Crystal record: WMoO6 (Pmn21)

The starting structure is that of MoO3 (Pnma), with half of the Mo replaced by W in one ordered arrangement.

Method
rev-vdW-DF2: plane-wave DFT (VASP), gave the structure
HSE06@PBE: hybrid DFT (GPAW), at the rev-vdW-DF2 geometry
r2SCAN+rVV10: meta-GGA DFT (VASP), at the rev-vdW-DF2 geometry

Computing times, on virtual CPUs of a shared server
Method | k-points | One run
rev-vdW-DF2 (VASP) | 7×2×7 | not given
r2SCAN+rVV10 (VASP) | 7×2×7 | not given
HSE06@PBE (GPAW) | 4×1×4 | 5.6 min on 4 CPUs
One run is the wall time to compute the 16-atom cell from scratch, at fixed geometry with those k-points, plus any analysis of its bands, orbitals and charges, which differs between methods.

Spin-orbit coupling is left out of the properties listed below, though the crystal holds W.

Structure
Orthorhombic, Pmn21 (No. 31), with a = 3.739 Å, b = 14.191 Å, c = 3.842 Å
O 2a (0, 0.0261, 0.474), 2a (0, 0.5285, 0.025), 2a (0, 0.3164, 0.495), 2a (0, 0.8165, 0.998), 2a (0, 0.1646, 0.981), 2a (0, 0.6644, 0.514)
Mo 2a (0, 0.6468, 0.057)
W 2a (0, 0.1463, 0.455)

Mo has 5 O at 1.68 to 2.10 Å; W has 5 O at 1.71 to 2.04 Å.

Properties
Band gap (eV): rev-vdW-DF2 gives 1.23, HSE06@PBE gives 2.84, r2SCAN+rVV10 gives 1.50
Formation energy (eV/atom): rev-vdW-DF2 gives −2.147
Volume per atom (Å³): rev-vdW-DF2 gives 12.74
Harmonic-mean electron mass (m_e): rev-vdW-DF2 gives 0.771, r2SCAN+rVV10 gives 0.778
Harmonic-mean hole mass (m_e): rev-vdW-DF2 gives 1.83, r2SCAN+rVV10 gives 1.73

In rev-vdW-DF2 the gap is indirect; the valence edge is mainly O p; the conduction edge is mainly Mo d and O p. Local-orbital vdW-DF2 in the program SIESTA disagrees on the volume per atom, giving 13.82 Å³.